Relaxed structures: HfRe2

One point defect at a time was put into HfRe2: Re-on-Hf antisite; Re vacancy (site 1 of 2); Hf-on-Re antisite (site 2 of 2). The perfect cell has 36 atoms. Its lattice was held, and the atoms relaxed.

A neutral Re-on-Hf antisite in HfRe2 (P63/mmc), 36-atom cell, relaxed in r2SCAN:
{"group": "P31m", "cell": {"a": 9.091, "c": 8.601}, "sites": [["Hf", "1a", 0, 0, 0.4443], ["Hf", "2b", "1/3", "2/3", 0.0605], ["Hf", "2b", "1/3", "2/3", 0.4352], ["Hf", "3c", 0, 0.6667, 0.5623], ["Hf", "3c", 0, 0.6765, 0.9379], ["Re", "1a", 0, 0, 0.1059], ["Re", "3c", 0, 0.1618, 0.7507], ["Re", "3c", 0, 0.331, 0.4979], ["Re", "3c", 0, 0.3318, 0.996], ["Re", "3c", 0, 0.5083, 0.2484], ["Re", "6d", 0.1627, 0.8305, 0.2473], ["Re", "6d", 0.1708, 0.5066, 0.7491]]}

A neutral Re-on-Hf antisite in HfRe2 (P63/mmc), 36-atom cell, relaxed in PBEsol:
{"group": "P31m", "cell": {"a": 9.048, "c": 8.562}, "sites": [["Hf", "1a", 0, 0, 0.4452], ["Hf", "2b", "1/3", "2/3", 0.0605], ["Hf", "2b", "1/3", "2/3", 0.4353], ["Hf", "3c", 0, 0.6665, 0.5623], ["Hf", "3c", 0, 0.6763, 0.9381], ["Re", "1a", 0, 0, 0.1022], ["Re", "3c", 0, 0.1619, 0.7509], ["Re", "3c", 0, 0.3312, 0.498], ["Re", "3c", 0, 0.332, 0.9965], ["Re", "3c", 0, 0.5074, 0.2484], ["Re", "6d", 0.1623, 0.8305, 0.2473], ["Re", "6d", 0.1705, 0.5063, 0.7492]]}

A neutral Re vacancy (site 1 of 2) in HfRe2 (P63/mmc), 36-atom cell, relaxed in r2SCAN:
{"group": "P-31m", "cell": {"a": 9.091, "c": 8.601}, "sites": [["Hf", "6k", 0, 0.3322, 0.5608], ["Hf", "6k", 0, 0.3342, 0.9356], ["Re", "1b", 0, 0, 0.5], ["Re", "2c", "1/3", "2/3", 0], ["Re", "2d", "1/3", "2/3", 0.5], ["Re", "6k", 0, 0.1661, 0.243], ["Re", "12l", 0.1615, 0.4935, 0.2492]]}

A neutral Re vacancy (site 1 of 2) in HfRe2 (P63/mmc), 36-atom cell, relaxed in PBEsol:
{"group": "P-31m", "cell": {"a": 9.048, "c": 8.562}, "sites": [["Hf", "6k", 0, 0.3319, 0.5606], ["Hf", "6k", 0, 0.3346, 0.9356], ["Re", "1b", 0, 0, 0.5], ["Re", "2c", "1/3", "2/3", 0], ["Re", "2d", "1/3", "2/3", 0.5], ["Re", "6k", 0, 0.1661, 0.2423], ["Re", "12l", 0.1619, 0.4934, 0.2493]]}

A neutral Hf-on-Re antisite (site 2 of 2) in HfRe2 (P63/mmc), 36-atom cell, relaxed in r2SCAN:
{"group": "Amm2", "cell": {"a": 8.601, "b": 15.746, "c": 9.091}, "sites": [["Hf", "2b", 0.5, 0, 0.5032], ["Hf", "4c", 0.1853, 0, 0.668], ["Hf", "4c", 0.3093, 0, 0.9996], ["Hf", "8f", 0.1884, 0.1672, 0.1663], ["Hf", "8f", 0.3103, 0.1679, 0.5002], ["Re", "2a", 0, 0, 0.1593], ["Re", "4c", 0.2465, 0, 0.3274], ["Re", "4d", 0, 0.0814, 0.9192], ["Re", "4d", 0, 0.0857, 0.4177], ["Re", "4d", 0, 0.1674, 0.6629], ["Re", "4d", 0, 0.2463, 0.4204], ["Re", "4e", 0.5, 0.081, 0.7548], ["Re", "4e", 0.5, 0.0862, 0.2448], ["Re", "4e", 0.5, 0.166, 0.0051], ["Re", "4e", 0.5, 0.2475, 0.2481], ["Re", "8f", 0.2494, 0.1675, 0.8339]]}

A neutral Hf-on-Re antisite (site 2 of 2) in HfRe2 (P63/mmc), 36-atom cell, relaxed in PBEsol:
{"group": "Amm2", "cell": {"a": 8.562, "b": 15.671, "c": 9.048}, "sites": [["Hf", "2b", 0.5, 0, 0.5034], ["Hf", "4c", 0.1854, 0, 0.6683], ["Hf", "4c", 0.3095, 0, 0.9999], ["Hf", "8f", 0.1879, 0.1672, 0.1663], ["Hf", "8f", 0.3103, 0.1681, 0.4999], ["Re", "2a", 0, 0, 0.1607], ["Re", "4c", 0.2469, 0, 0.3273], ["Re", "4d", 0, 0.0812, 0.9191], ["Re", "4d", 0, 0.0857, 0.4185], ["Re", "4d", 0, 0.1672, 0.6627], ["Re", "4d", 0, 0.2469, 0.4197], ["Re", "4e", 0.5, 0.081, 0.7548], ["Re", "4e", 0.5, 0.0861, 0.2448], ["Re", "4e", 0.5, 0.166, 0.0048], ["Re", "4e", 0.5, 0.2476, 0.2482], ["Re", "8f", 0.2494, 0.1674, 0.8336]]}
